Tetragonal Ag4CuNiSn2 from first principles

The starting structure is that of Ag3Sn (Pmmn), with 1/6 of the Ag replaced by Ni and 1/6 of the Ag replaced by Cu in one ordered arrangement.

Structure relaxed by PBEsol in the program VASP. Relaxed separately: the machine-learned potential PET-OMat-S.

Computing times, on virtual CPUs of a shared server
Method | k-points | One run
PBEsol (VASP) | 9×9×5 | 3.3 min on 2 CPUs
TPSS (VASP) | 9×9×5 | 4.1 min on 6 CPUs
PET-OMat-S | n/a | under 1 s on 1 CPU
One run is the wall time to compute the 8-atom cell from scratch, at fixed geometry with those k-points, plus any analysis of its bands, orbitals and charges, which differs between methods.

The density of states is a broadened average over interpolated bands, and can be 20% or more from the value at the Fermi level itself. The properties listed below are for a state with no moment on Ni.

data_Ag4CuNiSn2
_symmetry_space_group_name_H-M 'P-4m2'
_symmetry_Int_Tables_number 115
_cell_length_a 4.146
_cell_length_b 4.146
_cell_length_c 7.639
_cell_angle_alpha 90
_cell_angle_beta 90
_cell_angle_gamma 90
loop_
_atom_site_label
_atom_site_fract_x
_atom_site_fract_y
_atom_site_fract_z
Ni1 0 0 0
Cu1 0.5 0.5 0
Ag1 0.5 0 0.2308
Ag2 0 0 0.5
Ag3 0.5 0.5 0.5
Sn1 0 0.5 0.2179

Property | Method and value
Formation energy (eV/atom) | PBEsol gives −0.027, PET-OMat-S gives −0.001
Volume per atom (Å³) | PBEsol gives 16.41, PET-OMat-S gives 17.44
Bulk modulus (GPa) | PET-OMat-S gives 86
Density of states at E_F (states/eV per atom) | PBEsol gives 0.37

It has no band gap in PBEsol.

At 0 K, PET-OMat-S finds no imaginary vibration in a supercell of 32 atoms.